Relaxed structures: H3OF

Sheets with different numbers of (100) layers were taken from layered H3OF, stacked as in the bulk. Each sheet stands free in vacuum, and its atoms and in-plane lattice relaxed.

H3OF (Pnma), relaxed in PBE+D3(BJ) (Quantum ESPRESSO):
{"group": "Pnma", "cell": {"a": 6.321, "b": 4.163, "c": 6.271}, "sites": [["F", "4c", 0.1505, 0.25, 0.1225], ["H", "4c", 0.1994, 0.75, 0.451], ["H", "8d", 0.1161, 0.5464, 0.2361], ["O", "4c", 0.0922, 0.75, 0.3267]]}

A sheet of H3OF (Pnma), 1 layer, relaxed in PBE+D3(BJ) (Quantum ESPRESSO):
10
Lattice="4.125 0 0 0 6.7641 0 0 0 14.9993" pbc="T T F"
O 3.094 2.143 6.61
H 2.246 1.612 6.858
H 3.942 1.612 6.858
H 3.094 3.043 7.11
F 1.031 0.924 7.2
F 3.094 4.306 7.799
H 1.031 6.425 7.889
H 0.183 4.994 8.142
H 1.879 4.994 8.142
O 1.031 5.525 8.39

A sheet of H3OF (Pnma), 2 layers, relaxed in PBE+D3(BJ) (Quantum ESPRESSO):
20
Lattice="4.141 0 0 0 6.3201 0 0 0 18.0933" pbc="T T F"
O 3.106 2.025 6.43
H 2.259 1.459 6.586
H 3.953 1.459 6.586
F 1.035 0.736 6.825
H 3.106 2.807 7.098
H 1.035 5.975 7.753
F 3.106 3.901 8.044
H 0.188 4.621 8.279
H 1.883 4.621 8.279
O 1.035 5.19 8.427
O 3.106 1.131 9.667
H 2.258 1.699 9.815
H 3.953 1.699 9.815
F 1.035 2.419 10.049
H 3.106 0.345 10.341
H 1.035 3.513 10.995
F 3.106 5.584 11.269
H 0.188 4.861 11.508
H 1.882 4.861 11.508
O 1.035 4.295 11.663
